Crystal record: AgGeSiAsP2 (P1)

This crystal was modelled from AgGeSiP3 (Cm) by replacing 33.3% of the P by As in an ordered pattern.

We optimised the atoms and lattice with plane-wave PBEsol. For comparison we relaxed it with the machine-learned potential SevenNet-0 and r2SCAN.

Computing times, on virtual CPUs of a shared AMD EPYC server
Method | k-points | One run
PBEsol | 6×6×5 | 2.9 min on 1 CPU
r2SCAN | 6×6×5 | 1.9 min on 2 CPUs
HSE06 | 6×6×5 | 3.3 min on 8 CPUs
SevenNet-0 | n/a | under 1 s on 1 CPU
One run is the wall time to compute the 12-atom cell from scratch, at fixed geometry with those k-points, plus any analysis of its bands, orbitals and charges, which differs between methods.

The formation energy's elemental references include orthorhombic P. The density of states is a broadened average over interpolated bands, and can be 20% or more from the value at the Fermi level itself.

The crystal is triclinic (P1). Its primitive cell in extended XYZ format, in Å:
12
Lattice="6.4611 1.8981 0.002 3.9921 -1.9009 5.0669 2.4705 -3.7984 -5.0637" pbc="T T T"
Si 3.58 -0.005 1.681
Si 9.935 -1.914 1.708
P 10.46 -3.793 0.457
P 4.056 -1.929 0.497
P 7.17 -3.752 -1.491
P 7.708 -1.924 2.161
As 7.078 -0.014 -1.338
As 3.716 -3.789 -2.994
Ge 3.009 -1.877 -1.617
Ge 6.985 -0.035 3.387
Ag 6.345 -5.526 -0.075
Ag 6.45 -2.047 0.092

Formation energy (eV/atom): PBEsol gives −0.024, SevenNet-0 gives −0.061, r2SCAN gives −0.052
Volume per atom (Å³): PBEsol gives 20.72, SevenNet-0 gives 21.51, r2SCAN gives 20.98
Bulk modulus (GPa): PBEsol gives 77, SevenNet-0 gives 56, r2SCAN gives 79
Density of states within 0.4 eV of E_F (states/eV per atom): PBEsol gives 0.18, r2SCAN gives 0.13

It has no band gap in PBEsol.

At 0 K, PBEsol finds no imaginary vibration at the zone centre, though SevenNet-0 finds it unstable, with imaginary vibration in a supercell of 48 atoms (down to 30i cm⁻¹). Its PBEsol energy of mixing from AgGeSiP3 and AgGeSiAs3 in the Cm structure is +5 meV/atom.